Relaxed structures: NbBi2O6

Hydrostatic pressure was applied to NbBi2O6. The atoms and the lattice relaxed at each pressure.

NbBi2O6 (Pbca), unstable to distortion according to a learned potential, relaxed in r2SCAN:
{"group": "Pbca", "cell": {"a": 5.398, "b": 5.433, "c": 16.766}, "sites": [["Bi", "8c", 0.0284, 0.1199, 0.3284], ["Nb", "4a", 0, 0, 0], ["O", "8c", 0.1017, 0.5069, 0.387], ["O", "8c", 0.1996, 0.706, 0.0263], ["O", "8c", 0.2349, 0.6605, 0.7471]]}

NbBi2O6 (Pbca), at 5 GPa, relaxed in r2SCAN:
{"group": "Pbca", "cell": {"a": 5.303, "b": 16.207, "c": 5.354}, "sites": [["Bi", "8c", 0.0814, 0.17, 0.5219], ["Nb", "4a", 0, 0, 0], ["O", "8c", 0.0126, 0.117, 0.9117], ["O", "8c", 0.1877, 0.0253, 0.3147], ["O", "8c", 0.1878, 0.7436, 0.253]]}

NbBi2O6 (Pbca), at 5 GPa, relaxed in PBEsol:
{"group": "Pbca", "cell": {"a": 5.272, "b": 16.061, "c": 5.351}, "sites": [["Bi", "8c", 0.0744, 0.1692, 0.5205], ["Nb", "4a", 0, 0, 0], ["O", "8c", 0.0153, 0.1178, 0.9145], ["O", "8c", 0.1838, 0.025, 0.3176], ["O", "8c", 0.1911, 0.7427, 0.2511]]}

NbBi2O6 (Pbca), at 10 GPa, relaxed in r2SCAN:
{"group": "Pbca", "cell": {"a": 5.22, "b": 15.774, "c": 5.32}, "sites": [["Bi", "8c", 0.0127, 0.1685, 0.5188], ["Nb", "4a", 0, 0, 0], ["O", "8c", 0.0285, 0.1198, 0.9201], ["O", "8c", 0.1785, 0.0247, 0.321], ["O", "8c", 0.2352, 0.7428, 0.2485]]}

NbBi2O6 (Pbca), at 10 GPa, relaxed in PBEsol:
{"group": "Pbca", "cell": {"a": 5.19, "b": 15.626, "c": 5.323}, "sites": [["Bi", "8c", 0.0162, 0.1678, 0.5183], ["Nb", "4a", 0, 0, 0], ["O", "8c", 0.0265, 0.121, 0.924], ["O", "8c", 0.1756, 0.0238, 0.3229], ["O", "8c", 0.2327, 0.7418, 0.2488]]}

NbBi2O6 (Pbca), at 20 GPa, relaxed in r2SCAN:
{"group": "Pbca", "cell": {"a": 5.133, "b": 15.333, "c": 5.271}, "sites": [["Bi", "8c", 0.0137, 0.1671, 0.517], ["Nb", "4a", 0, 0, 0], ["O", "8c", 0.0226, 0.1232, 0.9298], ["O", "8c", 0.1714, 0.0225, 0.3261], ["O", "8c", 0.2358, 0.7414, 0.2488]]}

NbBi2O6 (Pbca), at 20 GPa, relaxed in PBEsol:
{"group": "Pbca", "cell": {"a": 5.119, "b": 15.127, "c": 5.274}, "sites": [["Bi", "8c", 0.0125, 0.1662, 0.5171], ["Nb", "4a", 0, 0, 0], ["O", "8c", 0.0193, 0.125, 0.9349], ["O", "8c", 0.1693, 0.0209, 0.3275], ["O", "8c", 0.2372, 0.7408, 0.2493]]}
